Relaxed structures: Ga2AlAs2Sb

One point defect at a time was put into Ga2AlAs2Sb: Al vacancy (next to 3 As and 1 Sb); Ga vacancy (site 4 of 4); As vacancy (site 2 of 4). The perfect cell has 24 atoms. Its lattice was held, and the atoms relaxed.

Ga2AlAs2Sb (Pm), relaxed in r2SCAN (VASP):
{"group": "Pm", "cell": {"a": 7.137, "b": 4.123, "c": 10.094, "beta": 90.0}, "sites": [["Al", "1a", 0.665, 0, 0.3446], ["Al", "1b", 0.1695, 0.5, 0.3368], ["As", "1a", 0.333, 0, 0.4153], ["As", "1b", 0.1718, 0.5, 0.0898], ["As", "1b", 0.4957, 0.5, 0.7422], ["As", "1b", 0.834, 0.5, 0.4167], ["Ga", "1a", 0.0143, 0, 0.0106], ["Ga", "1a", 0.3423, 0, 0.6587], ["Ga", "1b", 0.4875, 0.5, 0.9882], ["Ga", "1b", 0.8212, 0.5, 0.6622], ["Sb", "1a", 0.0021, 0, 0.7517], ["Sb", "1a", 0.6636, 0, 0.0832]]}

Ga2AlAs2Sb (Pm), relaxed in PBEsol (VASP):
{"group": "Pm", "cell": {"a": 7.127, "b": 4.117, "c": 10.079, "beta": 90.0}, "sites": [["Al", "1a", 0.6653, 0, 0.3445], ["Al", "1b", 0.1697, 0.5, 0.3366], ["As", "1a", 0.3331, 0, 0.4156], ["As", "1b", 0.1717, 0.5, 0.0892], ["As", "1b", 0.4954, 0.5, 0.7422], ["As", "1b", 0.8345, 0.5, 0.417], ["Ga", "1a", 0.014, 0, 0.0106], ["Ga", "1a", 0.3423, 0, 0.6589], ["Ga", "1b", 0.4874, 0.5, 0.988], ["Ga", "1b", 0.8211, 0.5, 0.6625], ["Sb", "1a", 0.002, 0, 0.7519], ["Sb", "1a", 0.6634, 0, 0.0829]]}

A neutral Al vacancy (next to 3 As and 1 Sb) in Ga2AlAs2Sb (Pm), 24-atom cell, relaxed in r2SCAN (VASP):
23
Lattice="-7.1371 -4.123 -0.0002 7.1371 -4.123 0.0002 0.0003 -4.123 10.0945" pbc="T T T"
Ga 3.497 -6.102 0.064
Ga 3.497 -2.144 0.064
Sb -0.012 -8.246 2.515
Sb 0.016 -4.123 2.535
As -3.58 -6.209 2.58
As 3.557 -6.159 2.58
Ga -1.296 -6.169 3.549
Ga 5.841 -6.2 3.549
Ga -4.648 -4.123 3.502
Ga 2.452 -4.123 3.495
As 2.397 -4.123 5.943
As 2.457 -8.246 5.98
As 5.941 -6.228 5.984
As -1.196 -6.14 5.984
Al -2.338 -8.246 6.597
Al -5.93 -6.157 6.681
Al 1.207 -6.212 6.681
Sb 4.7 -8.246 8.765
As 1.214 -10.309 9.192
As 1.214 -6.183 9.192
Sb -2.415 -8.246 9.252
Ga 0.005 -4.123 9.927
Ga 0.087 -8.246 10

A neutral Al vacancy (next to 3 As and 1 Sb) in Ga2AlAs2Sb (Pm), 24-atom cell, relaxed in PBEsol (VASP):
23
Lattice="-7.1272 -4.1173 0 7.1272 -4.1173 0 0 -4.1173 10.0788" pbc="T T T"
Ga 3.52 -6.039 0.035
Ga 3.52 -2.196 0.035
Sb -0.031 -8.235 2.544
Sb 0.01 -4.117 2.546
As -3.572 -6.212 2.563
As 3.556 -6.14 2.563
Ga -4.635 -4.117 3.487
Ga 2.445 -4.117 3.505
Ga 5.819 -6.203 3.577
Ga -1.308 -6.149 3.577
As 2.504 -8.235 6.001
As 5.9 -6.281 6.041
As -1.228 -6.071 6.041
As 2.398 -4.117 5.954
Al -2.314 -8.235 6.593
Al 1.198 -10.255 6.674
Al 1.198 -6.214 6.674
Sb 4.719 -8.235 8.474
As 1.213 -10.293 9.188
Sb -2.419 -8.235 9.248
As 1.213 -6.177 9.188
Ga -0.023 -4.117 9.918
Ga 0.086 -8.235 9.993

A neutral Ga vacancy (site 4 of 4) in Ga2AlAs2Sb (Pm), 24-atom cell, relaxed in r2SCAN (VASP):
23
Lattice="-7.1371 -4.123 -0.0002 7.1371 -4.123 0.0002 0.0003 -4.123 10.0945" pbc="T T T"
Ga 3.425 -6.184 0.147
Ga 3.483 -2.061 0.107
Sb -0.137 -8.558 2.616
As -3.599 -6.184 2.589
As 3.541 -6.184 2.591
Sb -0.137 -3.811 2.616
Ga 2.401 -8.242 3.409
Ga -1.232 -6.184 3.358
Ga 2.401 -4.127 3.409
As 6.028 -6.184 5.83
As 2.412 -8.256 5.894
As -1.149 -6.184 5.859
As 2.412 -4.113 5.894
Al -2.327 -8.284 6.542
Al -2.327 -4.085 6.542
Al -5.931 -6.184 6.711
Al 1.245 -6.184 6.668
As 1.184 -10.307 9.237
Sb 4.767 -8.266 9.228
Sb -2.37 -8.226 9.228
As 1.24 -6.184 9.177
Ga -7.025 -8.278 10.085
Ga 0.112 -8.214 10.085

A neutral Ga vacancy (site 4 of 4) in Ga2AlAs2Sb (Pm), 24-atom cell, relaxed in PBEsol (VASP):
23
Lattice="-7.1272 -4.1173 0 7.1272 -4.1173 0 0 -4.1173 10.0788" pbc="T T T"
Ga -7.019 -4.154 0.018
Ga 0.108 -4.081 0.018
Ga 3.479 -2.059 0.112
Ga 3.433 -6.176 0.157
Sb -0.185 -8.601 2.645
As -3.614 -6.176 2.59
As 3.606 -6.176 2.606
Sb -0.185 -3.751 2.645
Ga -1.236 -6.176 3.343
Ga 2.377 -8.214 3.389
Ga 2.377 -4.138 3.389
As 6.046 -6.176 5.713
As -1.144 -6.176 5.844
As 2.415 -8.246 5.879
As 2.415 -4.106 5.879
Al -2.307 -8.289 6.516
Al -2.307 -4.063 6.516
Al -5.923 -6.176 6.709
Al 1.248 -6.176 6.658
Sb 4.765 -8.252 9.206
Sb -2.362 -8.217 9.206
As 1.234 -6.176 9.175
As 1.178 -10.293 9.251

A neutral As vacancy (site 2 of 4) in Ga2AlAs2Sb (Pm), 24-atom cell, spin-polarized, relaxed in r2SCAN (VASP):
23
Lattice="-7.1371 -4.123 -0.0002 7.1371 -4.123 0.0002 0.0003 -4.123 10.0945" pbc="T T T"
Ga 3.477 -6.16 0.116
Ga 3.477 -2.086 0.116
Sb 0.032 -4.123 2.508
As -3.52 -6.187 2.613
As 3.617 -6.181 2.613
Sb 0.336 -8.246 2.651
Ga -1.184 -6.272 3.356
Ga 5.953 -6.097 3.356
Ga 2.495 -4.123 3.363
Ga -4.322 -4.123 3.924
As -1.262 -6.169 5.84
As 5.876 -6.2 5.84
As 2.378 -4.123 5.844
Al -2.694 -4.123 6.263
Al -2.398 -8.246 6.626
Al -6.101 -6.392 6.761
Al 1.036 -5.977 6.761
Sb 4.656 -8.246 9.071
As 1.193 -10.313 9.209
As 1.193 -6.179 9.209
Sb -2.436 -8.246 9.256
Ga -7.1 -8.246 10.046
Ga 0.061 -8.246 9.99

A neutral As vacancy (site 2 of 4) in Ga2AlAs2Sb (Pm), 24-atom cell, spin-polarized, relaxed in PBEsol (VASP):
23
Lattice="-7.1272 -4.1173 0 7.1272 -4.1173 0 0 -4.1173 10.0788" pbc="T T T"
Ga 3.479 -6.152 0.129
Ga 3.479 -2.083 0.129
Sb 0.019 -4.117 2.504
Sb 0.358 -8.235 2.638
As -3.531 -6.168 2.623
As 3.597 -6.184 2.623
Ga -1.187 -6.274 3.34
Ga 5.94 -6.078 3.34
Ga 2.484 -4.117 3.347
Ga 2.786 -8.235 3.968
As -1.263 -6.158 5.823
As 5.865 -6.194 5.823
As 2.375 -4.117 5.824
Al 4.427 -8.235 6.268
Al -2.392 -8.235 6.615
Al -6.084 -6.36 6.736
Al 1.043 -5.992 6.736
Sb 4.657 -8.235 9.061
As 1.204 -10.291 9.193
Sb -2.432 -8.235 9.244
As 1.204 -6.178 9.193
Ga 0.062 -8.235 9.974
Ga 0.046 -4.117 10.007
